Crystal record: CoRuFe16 (C2/m)

CoRuFe16 was modelled from CoCu8 (I4/mmm) by replacing 50% of the Co by Ru in an ordered pattern, then replacing Cu by Fe.

How was it computed?
Structure relaxed by PBEsol in our DFT code. Also run on that structure: the hybrid HSE06 (our DFT code) and the hybrid HSE12s (our DFT code).

Computing times, on virtual CPUs of a shared AMD EPYC server
Method | k-points | One run
PBEsol (our DFT code) | 6×6×5 | 1.9 min on 1 CPU
r2SCAN (VASP) | 6×6×5 | not given
HSE06 (our DFT code) | 6×6×5 | 3.2 min on 12 CPUs
HSE12s (our DFT code) | 6×6×5 | 3 min on 12 CPUs
One run is the wall time to compute the 18-atom cell from scratch, at fixed geometry with those k-points, plus any analysis of its bands, orbitals and charges, which differs between methods.

The properties listed below are for a state with no moment on Co or Fe. HSE06 tends to make a metal's bands too wide and its moments too large, so a GGA is often nearer to measurement. HSE12s tends to make a metal's bands too wide and its moments too large, so a GGA is often nearer to measurement. HSE12s is a refit of the screened hybrid HSE06, with more exact exchange of half the range. The density of states is a broadened average over interpolated bands, and can be 20% or more from the value at the Fermi level itself.

Where are the atoms?
The crystal is monoclinic, C2/m (No. 12), with a = 8.047 Å, b = 7.282 Å, c = 6.849 Å, β = 115.2°. Its sites are Ru 2a (0, 0, 0); Co 2c (0, 0, 1/2); Fe 8j (0.329, 0.330, 0.168), 8j (0.168, 0.169, 0.338), 4i (0.339, 0, 0.169), 4i (0.332, 0, 0.666), 4g (0, 0.337, 0), 4h (0, 0.335, 1/2).

What does the calculation predict?
Property | Method and value
Formation energy (eV/atom) | PBEsol gives 0.076
Volume per atom (Å³) | PBEsol gives 10.09
Density of states within 0.4 eV of E_F (states/eV per atom) | PBEsol gives 1.60, HSE06 gives 0.90, HSE12s gives 0.52

It has no band gap in PBEsol, and the states at the Fermi level are mainly Fe d. It has none in HSE06 or HSE12s either. The machine-learned potential MACE-MPA-0 has no result, as it relaxes the crystal to another structure.

What is known of its stability?
In PBEsol it is unstable against its elements.